Relaxed structures: Mg3La

In Mg3La, every La atom was replaced by Ca, Sr or Y. Each began in the structure of Mg3La, and the atoms and the lattice relaxed within its symmetry.

Mg3La (Fm-3m), relaxed in optB88-vdW (VASP):
{"group": "Fm-3m", "cell": {"a": 7.471}, "sites": [["La", "4a", 0, 0, 0], ["Mg", "4b", 0, 0, 0.5], ["Mg", "8c", 0.25, 0.25, 0.25]]}

Mg3La (Fm-3m), relaxed in r2SCAN-L (VASP):
{"group": "Fm-3m", "cell": {"a": 7.44}, "sites": [["La", "4a", 0, 0, 0], ["Mg", "4b", 0, 0, 0.5], ["Mg", "8c", 0.25, 0.25, 0.25]]}

Mg3La (Fm-3m), relaxed in rSCAN (GPAW):
{"group": "Fm-3m", "cell": {"a": 7.503}, "sites": [["La", "4a", 0, 0, 0], ["Mg", "4b", 0, 0, 0.5], ["Mg", "8c", 0.25, 0.25, 0.25]]}

Mg3La (Fm-3m), relaxed in vdW-DF (SIESTA):
{"group": "Fm-3m", "cell": {"a": 7.567}, "sites": [["La", "4a", 0, 0, 0], ["Mg", "4b", 0, 0, 0.5], ["Mg", "8c", 0.25, 0.25, 0.25]]}

Mg3Ca (Fm-3m), relaxed in optB88-vdW (VASP):
{"group": "Fm-3m", "cell": {"a": 7.43}, "sites": [["Ca", "4a", 0, 0, 0], ["Mg", "4b", 0, 0, 0.5], ["Mg", "8c", 0.25, 0.25, 0.25]]}

Mg3Ca (Fm-3m), relaxed in r2SCAN-L (VASP):
{"group": "Fm-3m", "cell": {"a": 7.377}, "sites": [["Ca", "4a", 0, 0, 0], ["Mg", "4b", 0, 0, 0.5], ["Mg", "8c", 0.25, 0.25, 0.25]]}

Mg3Ca (Fm-3m), relaxed in rSCAN (GPAW):
{"group": "Fm-3m", "cell": {"a": 7.472}, "sites": [["Ca", "4a", 0, 0, 0], ["Mg", "4b", 0, 0, 0.5], ["Mg", "8c", 0.25, 0.25, 0.25]]}

Mg3Ca (Fm-3m), relaxed in vdW-DF (SIESTA):
{"group": "Fm-3m", "cell": {"a": 7.506}, "sites": [["Ca", "4a", 0, 0, 0], ["Mg", "4b", 0, 0, 0.5], ["Mg", "8c", 0.25, 0.25, 0.25]]}

Mg3Sr (Fm-3m), relaxed in r2SCAN (our DFT code):
{"group": "Fm-3m", "cell": {"a": 7.684}, "sites": [["Mg", "4b", 0, 0, 0.5], ["Mg", "8c", 0.25, 0.25, 0.25], ["Sr", "4a", 0, 0, 0]]}

Mg3Sr (Fm-3m), relaxed in optB88-vdW (VASP):
{"group": "Fm-3m", "cell": {"a": 7.654}, "sites": [["Mg", "4b", 0, 0, 0.5], ["Mg", "8c", 0.25, 0.25, 0.25], ["Sr", "4a", 0, 0, 0]]}

Mg3Sr (Fm-3m), relaxed in r2SCAN-L (VASP):
{"group": "Fm-3m", "cell": {"a": 7.611}, "sites": [["Mg", "4b", 0, 0, 0.5], ["Mg", "8c", 0.25, 0.25, 0.25], ["Sr", "4a", 0, 0, 0]]}

Mg3Sr (Fm-3m), relaxed in rSCAN (GPAW):
{"group": "Fm-3m", "cell": {"a": 7.695}, "sites": [["Mg", "4b", 0, 0, 0.5], ["Mg", "8c", 0.25, 0.25, 0.25], ["Sr", "4a", 0, 0, 0]]}

Mg3Sr (Fm-3m), relaxed in vdW-DF (SIESTA):
{"group": "Fm-3m", "cell": {"a": 7.741}, "sites": [["Mg", "4b", 0, 0, 0.5], ["Mg", "8c", 0.25, 0.25, 0.25], ["Sr", "4a", 0, 0, 0]]}

Mg3Y (Fm-3m), relaxed in optB88-vdW (VASP):
{"group": "Fm-3m", "cell": {"a": 7.276}, "sites": [["Mg", "4b", 0, 0, 0.5], ["Mg", "8c", 0.25, 0.25, 0.25], ["Y", "4a", 0, 0, 0]]}

Mg3Y (Fm-3m), relaxed in r2SCAN-L (VASP):
{"group": "Fm-3m", "cell": {"a": 7.245}, "sites": [["Mg", "4b", 0, 0, 0.5], ["Mg", "8c", 0.25, 0.25, 0.25], ["Y", "4a", 0, 0, 0]]}

Mg3Y (Fm-3m), relaxed in rSCAN (GPAW):
{"group": "Fm-3m", "cell": {"a": 7.31}, "sites": [["Mg", "4b", 0, 0, 0.5], ["Mg", "8c", 0.25, 0.25, 0.25], ["Y", "4a", 0, 0, 0]]}

Mg3Y (Fm-3m), relaxed in vdW-DF (SIESTA):
{"group": "Fm-3m", "cell": {"a": 7.36}, "sites": [["Mg", "4b", 0, 0, 0.5], ["Mg", "8c", 0.25, 0.25, 0.25], ["Y", "4a", 0, 0, 0]]}

Mg3Ca (Fm-3m), held on the lattice of Mg3La, relaxed in r2SCAN (our DFT code):
{"group": "Fm-3m", "cell": {"a": 7.501}, "sites": [["Ca", "4a", 0, 0, 0], ["Mg", "4b", 0, 0, 0.5], ["Mg", "8c", 0.25, 0.25, 0.25]]}

Mg3Ca (Fm-3m), held on the lattice of Mg3La, relaxed in optB88-vdW (VASP):
{"group": "Fm-3m", "cell": {"a": 7.471}, "sites": [["Ca", "4a", 0, 0, 0], ["Mg", "4b", 0, 0, 0.5], ["Mg", "8c", 0.25, 0.25, 0.25]]}

Mg3Ca (Fm-3m), held on the lattice of Mg3La, relaxed in r2SCAN-L (VASP):
{"group": "Fm-3m", "cell": {"a": 7.439}, "sites": [["Ca", "4a", 0, 0, 0], ["Mg", "4b", 0, 0, 0.5], ["Mg", "8c", 0.25, 0.25, 0.25]]}

Mg3Ca (Fm-3m), held on the lattice of Mg3La, relaxed in rSCAN (GPAW):
{"group": "Fm-3m", "cell": {"a": 7.503}, "sites": [["Ca", "4a", 0, 0, 0], ["Mg", "4b", 0, 0, 0.5], ["Mg", "8c", 0.25, 0.25, 0.25]]}

Mg3Ca (Fm-3m), held on the lattice of Mg3La, relaxed in vdW-DF (SIESTA):
{"group": "Fm-3m", "cell": {"a": 7.567}, "sites": [["Ca", "4a", 0, 0, 0], ["Mg", "4b", 0, 0, 0.5], ["Mg", "8c", 0.25, 0.25, 0.25]]}
